MgGd3Ni14 (R3m)

The starting structure is that of Ca3MgNi14 (R3m), with Ca replaced by Gd.

VASP relaxed the atoms and the lattice in PBE+U, with PBE PAW potentials (Mg, Ni_pv, Gd), a 520 eV cutoff, Gaussian smearing of 0.1 eV, U = 6 eV on Gd f and 6×6×6 k-points along the computed cell's own vectors. The spins are collinear and spin–orbit coupling is left out, so no moment has an orbital part. An atom's moment is the part within a sphere round it, so the atoms' moments needn't add up to the cell's. In a test, a search of spin orders like the one below ended with antiparallel spins for three in four known antiferromagnets, and with parallel ones for seven in eight ferromagnets.

Computing times, on virtual CPUs of a shared Intel Xeon server
Method | k-points | Work | Runs | Total CPU time
PBE+U (VASP) | 6×6×6 | 1 cell of 18 atoms, relaxed | 8 | 59 h
A total includes any relaxation, mostly from another method's geometry, and further runs for band edges, spin states, other properties or references, whose cells and meshes can differ.

The PBE+U formation energy is against the pure elements, each relaxed by the same method, and has no fitted corrections. In a test on known compounds, such values lay typically 0.05 eV per atom from measured enthalpies, and over 0.18 in one case of ten. It doesn't show whether the crystal is stable against other compounds.

The crystal is trigonal, R3m (No. 160, hexagonal axes), with a = 4.920 Å, c = 35.863 Å. These and the sites are of the conventional cell, and the computed one has 18 atoms.

Element | Site | Position | Spin moment in PBE+U (μB)
Mg | 3a | 0, 0, 0.1472 | 0.00
Ni | 3a | 0, 0, 0.7222 | −0.30
Ni | 3a | 0, 0, 0.2779 | −0.31
Ni | 3a | 0, 0, 0.6112 | −0.31
Ni | 3a | 0, 0, 0.3884 | −0.33
Ni | 9b | 0.1658, 0.3316, 0.2228 | −0.28
Ni | 9b | 0.5001, 0.0002, 0.1107 | −0.29
Ni | 9b | 0.5001, 0.0002, 0.0002 | −0.42
Ni | 3a | 0, 0, 0.4995 | −0.22
Gd | 3a | 0, 0, 0.9487 | 6.94
Gd | 3a | 0, 0, 0.0548 | 6.93
Gd | 3a | 0, 0, 0.8492 | 6.95

Property | Method and value
Net spin moment of the 18-atom cell | PBE+U gives 17.74 μB
Formation energy | PBE+U gives −0.319 eV/atom
Volume | PBE+U gives 13.92 Å³ per atom

In PBE+U the state given has antiparallel spins that don't cancel, and no gap or one of under 0.1 eV. Its spins started with sizes of 1.5 μB on Ni and 7 μB on Gd. The crystal was first relaxed from a start with the spin of Gd opposed to those of the 3d metals, and two other patterns of signs were then tried at that geometry. The lower lay 33 meV per atom of Gd below the first state, so it was relaxed in its turn and is the one given. The first had parallel spins, with a net moment of 23.36 μB for this cell. An order that wasn't tried may lie lower. The relaxation kept the symmetry of the atoms and their starting spins. Any distortions of under 0.02 Å were then averaged out.